Relaxed structures: FeNiZn2

In FeNiZn2, one Ni atom in 8 was replaced by Pd or Au. All runs used one cell of 32 atoms, in which the atoms and the lattice relaxed.

FeNiZn2 (P4/mmm), spin-polarized, relaxed in PBEsol:
{"group": "P4/mmm", "cell": {"a": 2.599, "c": 6.969}, "sites": [["Fe", "1a", 0, 0, 0], ["Ni", "1b", 0, 0, 0.5], ["Zn", "2h", 0.5, 0.5, 0.2594]]}

FeNiZn2 (P4/mmm), spin-polarized, relaxed in r2SCAN+rVV10:
{"group": "P4/mmm", "cell": {"a": 2.602, "c": 7.067}, "sites": [["Fe", "1a", 0, 0, 0], ["Ni", "1b", 0, 0, 0.5], ["Zn", "2h", 0.5, 0.5, 0.2637]]}

Pd substituting for Ni in FeNiZn2 (P4/mmm), 1 in 8, spin-polarized, relaxed in r2SCAN:
{"group": "I4/mmm", "cell": {"a": 7.424, "c": 14.265}, "sites": [["Fe", "4d", 0, 0.5, 0.25], ["Fe", "4e", 0, 0, 0.2489], ["Fe", "8f", 0.25, 0.25, 0.25], ["Ni", "2b", 0, 0, 0.5], ["Ni", "4c", 0, 0.5, 0], ["Ni", "8h", 0.2456, 0.2456, 0.5], ["Pd", "2a", 0, 0, 0], ["Zn", "16n", 0, 0.2488, 0.3814], ["Zn", "16n", 0, 0.2558, 0.1198]]}

Pd substituting for Ni in FeNiZn2 (P4/mmm), 1 in 8, spin-polarized, relaxed in PBEsol:
{"group": "I4/mmm", "cell": {"a": 7.385, "c": 14.003}, "sites": [["Fe", "4d", 0, 0.5, 0.25], ["Fe", "4e", 0, 0, 0.2489], ["Fe", "8f", 0.25, 0.25, 0.25], ["Ni", "2b", 0, 0, 0.5], ["Ni", "4c", 0, 0.5, 0], ["Ni", "8h", 0.2456, 0.2456, 0.5], ["Pd", "2a", 0, 0, 0], ["Zn", "16n", 0, 0.2489, 0.3791], ["Zn", "16n", 0, 0.2554, 0.122]]}

Pd substituting for Ni in FeNiZn2 (P4/mmm), 1 in 8, spin-polarized, relaxed in r2SCAN+rVV10:
{"group": "I4/mmm", "cell": {"a": 7.394, "c": 14.205}, "sites": [["Fe", "4d", 0, 0.5, 0.25], ["Fe", "4e", 0, 0, 0.2488], ["Fe", "8f", 0.25, 0.25, 0.25], ["Ni", "2b", 0, 0, 0.5], ["Ni", "4c", 0, 0.5, 0], ["Ni", "8h", 0.2456, 0.2456, 0.5], ["Pd", "2a", 0, 0, 0], ["Zn", "16n", 0, 0.2488, 0.3813], ["Zn", "16n", 0, 0.2557, 0.12]]}

Au substituting for Ni in FeNiZn2 (P4/mmm), 1 in 8, spin-polarized, relaxed in r2SCAN:
{"group": "I4/mmm", "cell": {"a": 7.418, "c": 14.402}, "sites": [["Au", "2a", 0, 0, 0], ["Fe", "4d", 0, 0.5, 0.25], ["Fe", "4e", 0, 0, 0.2499], ["Fe", "8f", 0.25, 0.25, 0.25], ["Ni", "2b", 0, 0, 0.5], ["Ni", "4c", 0, 0.5, 0], ["Ni", "8h", 0.2461, 0.2461, 0.5], ["Zn", "16n", 0, 0.2484, 0.3818], ["Zn", "16n", 0, 0.2587, 0.1219]]}

Au substituting for Ni in FeNiZn2 (P4/mmm), 1 in 8, spin-polarized, relaxed in PBEsol:
{"group": "I4/mmm", "cell": {"a": 7.365, "c": 14.188}, "sites": [["Au", "2a", 0, 0, 0], ["Fe", "4d", 0, 0.5, 0.25], ["Fe", "4e", 0, 0, 0.2497], ["Fe", "8f", 0.25, 0.25, 0.25], ["Ni", "2b", 0, 0, 0.5], ["Ni", "4c", 0, 0.5, 0], ["Ni", "8h", 0.2458, 0.2458, 0.5], ["Zn", "16n", 0, 0.2485, 0.3793], ["Zn", "16n", 0, 0.2581, 0.1241]]}

Au substituting for Ni in FeNiZn2 (P4/mmm), 1 in 8, spin-polarized, relaxed in r2SCAN+rVV10:
{"group": "I4/mmm", "cell": {"a": 7.389, "c": 14.334}, "sites": [["Au", "2a", 0, 0, 0], ["Fe", "4d", 0, 0.5, 0.25], ["Fe", "4e", 0, 0, 0.2498], ["Fe", "8f", 0.25, 0.25, 0.25], ["Ni", "2b", 0, 0, 0.5], ["Ni", "4c", 0, 0.5, 0], ["Ni", "8h", 0.2461, 0.2461, 0.5], ["Zn", "16n", 0, 0.2484, 0.3816], ["Zn", "16n", 0, 0.2587, 0.122]]}
